Relaxed structures: AlNbO4

In AlNbO4, every Al atom was replaced by Ga or In. Each began in the structure of AlNbO4, and the atoms and the lattice relaxed within its symmetry.

AlNbO4 (F-43m), relaxed in WC (ABINIT):
{"group": "F-43m", "cell": {"a": 8.283}, "sites": [["Al", "4a", 0, 0, 0], ["Nb", "4c", 0.25, 0.25, 0.25], ["O", "16e", 0.1221, 0.1221, 0.1221]]}

AlNbO4 (F-43m), relaxed in optB88-vdW (SIESTA):
{"group": "F-43m", "cell": {"a": 8.37}, "sites": [["Al", "4a", 0, 0, 0], ["Nb", "4c", 0.25, 0.25, 0.25], ["O", "16e", 0.1224, 0.1224, 0.1224]]}

GaNbO4 (F-43m), relaxed in WC (ABINIT):
{"group": "F-43m", "cell": {"a": 8.438}, "sites": [["Ga", "4a", 0, 0, 0], ["Nb", "4c", 0.25, 0.25, 0.25], ["O", "16e", 0.1246, 0.1246, 0.1246]]}

GaNbO4 (F-43m), relaxed in optB88-vdW (SIESTA):
{"group": "F-43m", "cell": {"a": 8.523}, "sites": [["Ga", "4a", 0, 0, 0], ["Nb", "4c", 0.25, 0.25, 0.25], ["O", "16e", 0.1248, 0.1248, 0.1248]]}

InNbO4 (F-43m), relaxed in WC (ABINIT):
{"group": "F-43m", "cell": {"a": 8.905}, "sites": [["In", "4a", 0, 0, 0], ["Nb", "4c", 0.25, 0.25, 0.25], ["O", "16e", 0.1311, 0.1311, 0.1311]]}

InNbO4 (F-43m), relaxed in optB88-vdW (SIESTA):
{"group": "F-43m", "cell": {"a": 8.994}, "sites": [["In", "4a", 0, 0, 0], ["Nb", "4c", 0.25, 0.25, 0.25], ["O", "16e", 0.1313, 0.1313, 0.1313]]}

GaNbO4 (F-43m), held on the lattice of AlNbO4, relaxed in WC (ABINIT):
{"group": "F-43m", "cell": {"a": 8.283}, "sites": [["Ga", "4a", 0, 0, 0], ["Nb", "4c", 0.25, 0.25, 0.25], ["O", "16e", 0.124, 0.124, 0.124]]}

GaNbO4 (F-43m), held on the lattice of AlNbO4, relaxed in optB88-vdW (SIESTA):
{"group": "F-43m", "cell": {"a": 8.37}, "sites": [["Ga", "4a", 0, 0, 0], ["Nb", "4c", 0.25, 0.25, 0.25], ["O", "16e", 0.1242, 0.1242, 0.1242]]}
